Relaxed structures: NbMo2Pt2Al4

In NbMo2Pt2Al4 at 4 GPa, every Nb atom was replaced by Ti or Ta. Each began in the structure of NbMo2Pt2Al4, and the atoms and the lattice relaxed at 4 GPa within its symmetry.

TiMo2Pt2Al4 (C222), at 4 GPa, relaxed in r2SCAN:
{"group": "C222", "cell": {"a": 4.703, "b": 8.357, "c": 6.859}, "sites": [["Al", "8l", 0.2458, 0.0857, 0.8416], ["Mo", "4k", 0.25, 0.25, 0.1693], ["Pt", "4h", 0, 0.1574, 0.5], ["Ti", "2c", 0, 0.5, 0.5]]}

TiMo2Pt2Al4 (C222), at 4 GPa, relaxed in PBEsol:
{"group": "C222", "cell": {"a": 4.698, "b": 8.305, "c": 6.826}, "sites": [["Al", "8l", 0.246, 0.0855, 0.8396], ["Mo", "4k", 0.25, 0.25, 0.1683], ["Pt", "4h", 0, 0.1584, 0.5], ["Ti", "2c", 0, 0.5, 0.5]]}

TiMo2Pt2Al4 (C222), at 4 GPa, relaxed in HSE06:
{"group": "C222", "cell": {"a": 4.687, "b": 8.35, "c": 6.836}, "sites": [["Al", "8l", 0.2462, 0.0859, 0.8424], ["Mo", "4k", 0.25, 0.25, 0.1696], ["Pt", "4h", 0, 0.1569, 0.5], ["Ti", "2c", 0, 0.5, 0.5]]}

TaMo2Pt2Al4 (C222), at 4 GPa, relaxed in r2SCAN:
{"group": "C222", "cell": {"a": 4.709, "b": 8.392, "c": 6.922}, "sites": [["Al", "8l", 0.2442, 0.0858, 0.8452], ["Mo", "4k", 0.25, 0.25, 0.1703], ["Pt", "4h", 0, 0.157, 0.5], ["Ta", "2c", 0, 0.5, 0.5]]}

TaMo2Pt2Al4 (C222), at 4 GPa, relaxed in PBEsol:
{"group": "C222", "cell": {"a": 4.707, "b": 8.34, "c": 6.893}, "sites": [["Al", "8l", 0.2441, 0.0859, 0.8436], ["Mo", "4k", 0.25, 0.25, 0.1699], ["Pt", "4h", 0, 0.1581, 0.5], ["Ta", "2c", 0, 0.5, 0.5]]}

TaMo2Pt2Al4 (C222), at 4 GPa, relaxed in HSE06:
{"group": "C222", "cell": {"a": 4.699, "b": 8.387, "c": 6.897}, "sites": [["Al", "8l", 0.2438, 0.0858, 0.8461], ["Mo", "4k", 0.25, 0.25, 0.1708], ["Pt", "4h", 0, 0.1561, 0.5], ["Ta", "2c", 0, 0.5, 0.5]]}
